Relaxed structures: K2PtS2

Superlattices of K2PtS2 and K2PtSe2 were built with (001) interfaces. Each has n planes of S and then n of Se, and n was varied. Each stands free: its atoms and lattice relaxed, so the two kinds of layer share one in-plane lattice. The two pure crystals are given unstrained, in the same structure.

K2PtS2 (Immm), relaxed in PBE (CP2K):
{"group": "Immm", "cell": {"a": 3.647, "b": 7.151, "c": 9.589}, "sites": [["K", "4j", 0, 0.5, 0.195], ["Pt", "2a", 0, 0, 0], ["S", "4h", 0, 0.2843, 0.5]]}

K2PtSeS (Pmmm), 1 + 1 superlattice, relaxed in PBE (CP2K):
{"group": "Pmmm", "cell": {"a": 3.729, "b": 7.314, "c": 9.77}, "sites": [["K", "2r", 0, 0.5, 0.2055], ["K", "2s", 0.5, 0, 0.3069], ["Pt", "1a", 0, 0, 0], ["Pt", "1h", 0.5, 0.5, 0.5], ["S", "2n", 0, 0.2904, 0.5], ["Se", "2o", 0.5, 0.2271, 0]]}

K2PtSeS (Pmmn), 2 + 2 superlattice, relaxed in PBE (CP2K):
{"group": "Pmmn", "origin": 2, "cell": {"a": 3.729, "b": 7.307, "c": 19.534}, "sites": [["K", "2b", 0.25, 0.75, 0.2689], ["K", "2b", 0.25, 0.75, 0.477], ["K", "2b", 0.25, 0.75, 0.7816], ["K", "2b", 0.25, 0.75, 0.9723], ["Pt", "2a", 0.25, 0.25, 0.3714], ["Pt", "2a", 0.25, 0.25, 0.8787], ["S", "4e", 0.25, 0.5406, 0.1214], ["Se", "4e", 0.25, 0.5223, 0.6284]]}

K2PtSe2 (Immm), relaxed in LDA (VASP):
{"group": "Immm", "cell": {"a": 3.726, "b": 7.137, "c": 9.485}, "sites": [["K", "4j", 0, 0.5, 0.2001], ["Pt", "2a", 0, 0, 0], ["Se", "4h", 0, 0.2743, 0.5]]}

K2PtSe2 (Immm), relaxed in PBE (CP2K):
{"group": "Immm", "cell": {"a": 3.817, "b": 7.454, "c": 9.931}, "sites": [["K", "4j", 0, 0.5, 0.2023], ["Pt", "2a", 0, 0, 0], ["Se", "4h", 0, 0.2791, 0.5]]}
